Relaxed structures: SbFeO3

In SbFeO3, every Fe atom was replaced by Co or Ni. Each began in the structure of SbFeO3, and the atoms and the lattice relaxed within its symmetry.

SbFeO3 (R3c), spin-polarized, relaxed in PBE (our DFT code):
{"group": "R3c", "cell": {"a": 5.669, "c": 14.422}, "sites": [["Fe", "6a", 0, 0, 0.2225], ["O", "18b", 0.146, 0.3542, 0.2788], ["Sb", "6a", 0, 0, 0.0179]]}

SbFeO3 (R3c), spin-polarized, relaxed in PBE+U (VASP):
{"group": "R3c", "cell": {"a": 5.656, "c": 14.47}, "sites": [["Fe", "6a", 0, 0, 0.2204], ["O", "18b", 0.154, 0.3554, 0.2796], ["Sb", "6a", 0, 0, 0.0177]]}

SbCoO3 (R3), spin-polarized, relaxed in PBE+U (VASP):
{"group": "R3", "cell": {"a": 5.391, "c": 14.6}, "sites": [["Co", "3a", 0, 0, 0.2735], ["Co", "3a", 0, 0, 0.785], ["O", "9b", 0.0177, 0.6794, 0.5475], ["O", "9b", 0.0201, 0.2989, 0.3894], ["Sb", "3a", 0, 0, 0.4826], ["Sb", "3a", 0, 0, 0.9943]]}

SbNiO3 (R3), spin-polarized, relaxed in PBE+U (VASP):
{"group": "R3", "cell": {"a": 5.334, "c": 14.561}, "sites": [["Ni", "3a", 0, 0, 0.2798], ["Ni", "3a", 0, 0, 0.7889], ["O", "9b", 0.0131, 0.6707, 0.5451], ["O", "9b", 0.03, 0.3961, 0.0546], ["Sb", "3a", 0, 0, 0.4823], ["Sb", "3a", 0, 0, 0.9962]]}
